Relaxed structures: ZnInGeAs3

In ZnInGeAs3, one Zn atom in 6 was replaced by Cu, Ga or Bi. All runs used one cell of 36 atoms, in which the atoms and the lattice relaxed.

Cu substituting for Zn in ZnInGeAs3 (Cm), 1 in 6, relaxed in r2SCAN:
36
Lattice="4.3057 -6.0921 5.2727 4.3057 6.0921 5.2727 -4.9747 0 10.5712" pbc="T T T"
Cu -0.015 0 0.038
As 1.239 0 2.046
In 0.584 -2.006 3.6
In 0.584 2.006 3.6
Zn 4.306 -2.053 5.288
Zn -2.493 0 5.295
Zn 4.306 2.053 5.288
As 1.903 -2.035 5.913
As 1.903 2.035 5.913
Ge 1.201 -4.079 7.184
Ge 1.203 0 7.198
Ge 1.201 4.079 7.184
As 5.58 -2.031 7.394
As -1.215 0 7.406
As 5.58 2.031 7.394
In 4.904 0 8.913
As 2.302 -4.06 9.335
As 2.308 0 9.343
As 2.302 4.06 9.335
Zn 1.807 -2.03 10.572
Zn 1.807 2.03 10.572
As -0.591 -2.025 11.199
As 6.287 0 11.176
As -0.591 2.025 11.199
Ge -1.282 -4.058 12.497
Ge -1.312 0 12.486
Ge -1.282 4.058 12.497
As 3.087 -2.036 12.679
As 3.087 2.036 12.679
In 2.37 -4.065 14.175
In 2.402 0 14.17
In 2.37 4.065 14.175
As -0.186 0 14.628
As -0.21 -4.132 14.661
As -0.21 4.132 14.661
As 3.72 0 16.478

Cu substituting for Zn in ZnInGeAs3 (Cm), 1 in 6, relaxed in PBEsol:
36
Lattice="4.2898 -6.0831 5.2531 4.2898 6.0831 5.2531 -4.9498 0 10.5267" pbc="T T T"
Cu -0.013 0 0.033
As 1.217 0 2.029
In 0.587 -2.003 3.59
In 0.587 2.003 3.59
Zn 4.295 -2.048 5.259
Zn 4.295 2.048 5.259
As 1.91 -2.031 5.887
As 1.91 2.031 5.887
Ge 1.2 -4.073 7.15
Ge 1.2 4.073 7.15
Ge 1.2 0 7.165
As 5.547 -2.028 7.36
As -1.222 0 7.373
As 5.547 2.028 7.36
In 4.889 0 8.882
As 2.295 -4.053 9.31
As 2.301 0 9.318
As 2.295 4.053 9.31
Zn 1.804 -2.027 10.527
Zn 1.804 2.027 10.527
As -0.576 -2.022 11.149
As 6.284 0 11.128
As -0.576 2.022 11.149
Ge -1.269 -4.051 12.447
Ge -1.304 0 12.432
Ge -1.269 4.051 12.447
As 3.066 -2.033 12.624
As 3.066 2.033 12.624
In 2.363 -4.057 14.124
In 2.4 0 14.118
In 2.363 4.057 14.124
As -0.208 -4.128 14.621
As -0.181 0 14.58
As -0.208 4.128 14.621
Zn 6.099 0 15.776
As 3.721 0 16.413

Ga substituting for Zn in ZnInGeAs3 (Cm), 1 in 6, relaxed in r2SCAN:
36
Lattice="4.3047 -6.2403 5.2372 4.3047 6.2403 5.2372 -4.9418 0 10.4742" pbc="T T T"
As 1.266 0 2.14
Zn 4.282 -2.066 5.251
Zn 4.282 2.066 5.251
As 1.893 -2.064 5.881
As 1.893 2.064 5.881
Ge 1.23 -4.129 7.126
Ge 1.221 0 7.127
Ge 1.23 4.129 7.126
As 5.573 -2.08 7.354
As -1.197 0 7.353
As 5.573 2.08 7.354
In 4.874 -4.136 8.818
In -1.833 -2.079 8.815
In 4.878 0 8.785
In -1.833 2.079 8.815
In 4.874 4.136 8.818
As 2.296 -4.158 9.293
As 2.299 0 9.294
As 2.296 4.158 9.293
Zn 1.831 -2.08 10.472
Ga 8.594 0 10.483
Zn 1.831 2.08 10.472
As -0.56 -2.094 11.142
As 6.177 0 11.119
As -0.56 2.094 11.142
Ge -1.261 -4.182 12.344
Ge -1.24 0 12.33
Ge -1.261 4.182 12.344
As 3.11 -2.075 12.587
As 3.11 2.075 12.587
In 2.417 0 14.039
As -0.148 -4.151 14.518
As -0.181 0 14.51
As -0.148 4.151 14.518
Zn 6.129 0 15.705
As 3.731 0 16.35

Ga substituting for Zn in ZnInGeAs3 (Cm), 1 in 6, relaxed in PBEsol:
36
Lattice="4.2907 -6.2257 5.2189 4.2907 6.2257 5.2189 -4.9227 0 10.4352" pbc="T T T"
As 1.256 0 2.136
Zn 4.268 -2.063 5.228
Zn 4.268 2.063 5.228
As 1.896 -2.06 5.857
As 1.896 2.06 5.857
Ge 1.224 -4.12 7.1
Ge 1.218 0 7.099
Ge 1.224 4.12 7.1
As 5.543 -2.075 7.322
As -1.203 0 7.319
As 5.543 2.075 7.322
In 4.86 -4.125 8.789
In -1.822 -2.074 8.784
In 4.866 0 8.755
In -1.822 2.074 8.784
In 4.86 4.125 8.789
As 2.288 -4.149 9.273
As 2.294 0 9.272
As 2.288 4.149 9.273
Zn 1.828 -2.074 10.429
Ga 8.567 0 10.444
Zn 1.828 2.074 10.429
As -0.545 -2.088 11.097
As 6.157 0 11.079
As -0.545 2.088 11.097
Ge -1.254 -4.172 12.295
Ge -1.232 0 12.285
Ge -1.254 4.172 12.295
As 3.088 -2.07 12.537
As 3.088 2.07 12.537
In 2.412 0 13.992
As -0.142 -4.134 14.471
As -0.178 0 14.471
As -0.142 4.134 14.471
Zn 6.112 0 15.646
As 3.732 0 16.286

Bi substituting for Zn in ZnInGeAs3 (Cm), 1 in 6, relaxed in r2SCAN:
36
Lattice="4.354 -6.2907 5.3159 4.354 6.2907 5.3159 -4.9564 0 10.5971" pbc="T T T"
Bi 0.007 0 0.067
As 1.466 0 2.542
Zn 4.315 -2.027 5.339
Zn 4.315 2.027 5.339
As 1.924 -2.107 6.011
As 1.924 2.107 6.011
Ge 1.232 0 7.222
Ge 1.231 -4.155 7.265
Ge 1.231 4.155 7.265
As 5.636 -2.128 7.448
As -1.198 0 7.405
As 5.636 2.128 7.448
In 4.899 0 8.822
In -1.821 -2.087 8.868
In -1.821 2.087 8.868
In 4.944 -4.113 9.04
In 4.944 4.113 9.04
As 2.333 -4.196 9.432
As 2.326 0 9.393
As 2.333 4.196 9.432
Zn 1.866 -2.087 10.607
Zn 1.866 2.087 10.607
As -0.564 -2.059 11.22
As -0.564 2.059 11.22
As 5.962 0 11.298
Ge -1.249 -4.154 12.404
Ge -1.249 4.154 12.404
Ge -1.139 0 12.572
As 3.162 -2.096 12.76
As 3.162 2.096 12.76
In 2.551 0 14.244
As -0.084 -3.949 14.514
As -0.084 3.949 14.514
As -0.034 0 14.728
Zn 6.223 0 15.921
As 3.822 0 16.579

Bi substituting for Zn in ZnInGeAs3 (Cm), 1 in 6, relaxed in PBEsol:
36
Lattice="4.3362 -6.2829 5.2894 4.3362 6.2829 5.2894 -4.9323 0 10.5411" pbc="T T T"
Bi 0.005 0 0.056
As 1.442 0 2.518
Zn 4.293 -2.017 5.312
Zn 4.293 2.017 5.312
As 1.923 -2.097 5.976
As 1.923 2.097 5.976
Ge 1.231 -4.145 7.225
Ge 1.227 0 7.184
Ge 1.231 4.145 7.225
As 5.603 -2.126 7.405
As -1.205 0 7.361
As 5.603 2.126 7.405
In -1.805 -2.084 8.824
In 4.886 0 8.776
In -1.805 2.084 8.824
In 4.919 -4.106 8.994
In 4.919 4.106 8.994
As 2.319 -4.189 9.401
As 2.322 0 9.359
As 2.319 4.189 9.401
Zn 1.865 -2.082 10.552
Zn 1.865 2.082 10.552
As -0.545 -2.059 11.161
As 5.938 0 11.243
As -0.545 2.059 11.161
Ge -1.239 -4.15 12.338
Ge -1.239 4.15 12.338
Ge -1.129 0 12.496
As 3.142 -2.093 12.688
As 3.142 2.093 12.688
In 2.549 0 14.172
As -0.076 -3.93 14.452
As -0.076 3.93 14.452
As -0.031 0 14.659
Zn 6.199 0 15.835
As 3.819 0 16.495
